Computed properties of Li4Te3S (P1)

Li4Te3S was modelled from NaSe (P-1) by replacing Se by S, then replacing Na by Li, then replacing 75% of the S by Te in an ordered pattern.

How was it computed?
The geometry is from r2SCAN (our DFT code, 500 eV cutoff). Single-point runs followed with G0W0@HSE06 (VASP). Values from PBEsol (our DFT code) follow a separate relaxation.

Computing times, on virtual CPUs of a shared AMD EPYC server
Method | k-points | One run
r2SCAN (our DFT code) | 6×5×5 | 1.8 min on 1 CPU
PBEsol (our DFT code) | 6×5×5 | 60 s on 1 CPU
r2SCAN+D3(BJ)-ATM (our DFT code) | 6×5×5 | 72 s on 1 CPU
B1WC (VASP) | 4×3×3 | not given
HSE06 (our DFT code) | 4×3×3 | 59 s on 1 CPU
G0W0@HSE06 (VASP) | 4×4×3 | not given
evGW0@r2SCAN (VASP) | 4×4×3 | not given
One run is the wall time to compute the 8-atom cell from scratch, at fixed geometry with those k-points, plus any analysis of its bands, orbitals and charges, which differs between methods.

The G0W0@HSE06 k-mesh misses a band edge, which was reached by a step of 0.08 eV along the r2SCAN bands. Spin-orbit coupling is left out of the properties listed below, though the crystal holds Te. The formation energy's elemental references include the S8 molecule.

Where are the atoms?
The crystal is triclinic (P1). Its primitive cell in extended XYZ format, in Å:
8
Lattice="-2.1721 -4.2499 -0.1428 -2.9833 1.8706 -5.2338 4.0495 -2.1964 -5.185" pbc="T T T"
Li 0.436 -3.656 -8.884
Li 1.044 -1.206 -4.152
Li 2.426 -2.982 -6.507
Li -1.959 -3.473 -6.596
S 0.206 -4.693 -6.441
Te -2.332 -0.653 -6.594
Te -1.34 0.116 -4.065
Te 1.146 -3.954 -4.19

What is known of its stability?
At 0 K, r2SCAN finds no imaginary vibration at the zone centre. Its r2SCAN energy of mixing from LiS and LiTe in the P-1 structure is +26 meV/atom.

What does the calculation predict?
Band gap (eV): r2SCAN gives 0.78, G0W0@HSE06 gives 1.90, PBEsol gives 0.36
Formation energy (eV/atom): r2SCAN gives −0.874, PBEsol gives −0.746
Volume per atom (Å³): r2SCAN gives 25.25, PBEsol gives 24.15
Bulk modulus (GPa): PBEsol gives 27

In r2SCAN the gap is nearly direct in this ordered cell; the valence edge is mainly Te p; the conduction edge is mainly Te p. The self-consistent evGW0@r2SCAN in the program VASP gives a band gap of 1.89 eV.